Relaxed structures: VRuCoNi

The amount of Ag in VRuCoNi was varied, by putting it in place of one Ru atom in cells of 32 and 16 atoms. In each cell the atoms and the lattice relaxed.

Ag substituting for Ru in VRuCoNi (Pmmm), 12.5% Ag, spin-polarized, relaxed in r2SCAN (doubtful):
{"group": "Fmmm", "cell": {"a": 7.372, "b": 14.411, "c": 14.497}, "sites": [["Ag", "4a", 0, 0, 0], ["Co", "16k", 0.25, 0.1253, 0.25], ["Co", "16o", 0.246, 0.1267, 0.5], ["Ni", "16j", 0.25, 0.25, 0.1254], ["Ni", "16n", 0.2499, 0, 0.3738], ["Ru", "4b", 0, 0, 0.5], ["Ru", "8c", 0, 0.25, 0.25], ["Ru", "8h", 0, 0.2484, 0], ["Ru", "8i", 0, 0, 0.2497], ["V", "16m", 0, 0.1248, 0.3756], ["V", "16m", 0, 0.1289, 0.1301]]}

Ag substituting for Ru in VRuCoNi (Pmmm), 12.5% Ag, spin-polarized, relaxed in PBEsol:
{"group": "Fmmm", "cell": {"a": 7.32, "b": 14.122, "c": 14.377}, "sites": [["Ag", "4a", 0, 0, 0], ["Co", "16j", 0.25, 0.25, 0.125], ["Co", "16n", 0.2455, 0, 0.3731], ["Ni", "16k", 0.25, 0.1254, 0.25], ["Ni", "16o", 0.2475, 0.1264, 0.5], ["Ru", "4b", 0, 0, 0.5], ["Ru", "8c", 0, 0.25, 0.25], ["Ru", "8h", 0, 0.249, 0], ["Ru", "8i", 0, 0, 0.2488], ["V", "16m", 0, 0.1246, 0.3751], ["V", "16m", 0, 0.1299, 0.1288]]}

Ag substituting for Ru in VRuCoNi (Pmmm), 25% Ag, spin-polarized, relaxed in r2SCAN (doubtful):
{"group": "Immm", "cell": {"a": 7.278, "b": 7.284, "c": 7.335}, "sites": [["Ag", "2a", 0, 0, 0], ["Co", "8m", 0.2463, 0.5, 0.248], ["Ni", "8l", 0, 0.2519, 0.2495], ["Ru", "2b", 0, 0.5, 0.5], ["Ru", "2c", 0, 0, 0.5], ["Ru", "2d", 0, 0.5, 0], ["V", "8n", 0.2405, 0.2396, 0.5]]}

Ag substituting for Ru in VRuCoNi (Pmmm), 25% Ag, spin-polarized, relaxed in PBEsol:
{"group": "Immm", "cell": {"a": 7.115, "b": 7.247, "c": 7.276}, "sites": [["Ag", "2c", 0, 0, 0.5], ["Co", "8l", 0, 0.2541, 0.2455], ["Ni", "8m", 0.2477, 0.5, 0.2513], ["Ru", "2a", 0, 0, 0], ["Ru", "2b", 0, 0.5, 0.5], ["Ru", "2d", 0, 0.5, 0], ["V", "8n", 0.2403, 0.2409, 0]]}
